Hexagonal Ho3Co11B4 from first principles

The starting structure is Materials Project mp-1189174.

VASP relaxed the atoms and the lattice in PBE, with PBE PAW potentials (B, Co, Ho_3), a 520 eV cutoff, Gaussian smearing of 0.1 eV and 6×6×3 k-points along the computed cell's own vectors. The spins are collinear and spin–orbit coupling is left out, so no moment has an orbital part. An atom's moment is the part within a sphere round it, so the atoms' moments needn't add up to the cell's. In a test, such moments on V to Ni lay typically 0.2 to 0.4 μB from measured ordered moments.

Computing times, on virtual CPUs of a shared Intel Xeon server
Method | k-points | Work | Runs | Total CPU time
PBE (VASP) | 6×6×3 | 1 cell of 18 atoms, relaxed | 5 | 1.7 h
A total includes any relaxation, mostly from another method's geometry, and further runs for band edges, spin states, other properties or references, whose cells and meshes can differ.

The 4f electrons of Ho are frozen in the core, as in Ho³⁺, so no computed moment includes theirs. By Hund's rules the free ion has 10 μB, from spin and orbit together, and a crystal's field can lower that. The PBE formation energy is against the pure elements, each relaxed by the same method, and has no fitted corrections. In a test on known compounds, such values lay typically 0.05 eV per atom from measured enthalpies, and over 0.18 in one case of ten. It doesn't show whether the crystal is stable against other compounds.

The crystal is hexagonal, P6/mmm (No. 191), with a = 5.011 Å, c = 9.726 Å. These and the sites are of the conventional cell, and the computed one has 18 atoms.

Element | Site | Position | Spin moment in PBE, without the 4f electrons of Ho (μB)
B | 4h | 1/3, 2/3, 0.3495 | −0.02
Co | 2c | 1/3, 2/3, 0 | 1.60
Co | 3g | 0, 1/2, 1/2 | 0.12
Co | 6i | 0, 1/2, 0.2024 | 0.67
Ho | 1a | 0, 0, 0 | −0.22
Ho | 2e | 0, 0, 0.3419 | −0.12

Net spin moment of the 18-atom cell, without the 4f electrons of Ho: PBE gives 6.88 μB
Formation energy: PBE gives −0.381 eV/atom
Volume: PBE gives 11.75 Å³ per atom

In PBE the state given has parallel spins, and no gap or one of under 0.1 eV. Its spins started with sizes of 2.5 μB on Co. The crystal was first relaxed from a start with parallel spins, and two other patterns of signs were then tried at that geometry. Both ended with much the same moments as the first. An order that wasn't tried may lie lower. The relaxation kept the symmetry of the atoms and their starting spins. Any distortions of under 0.02 Å were then averaged out.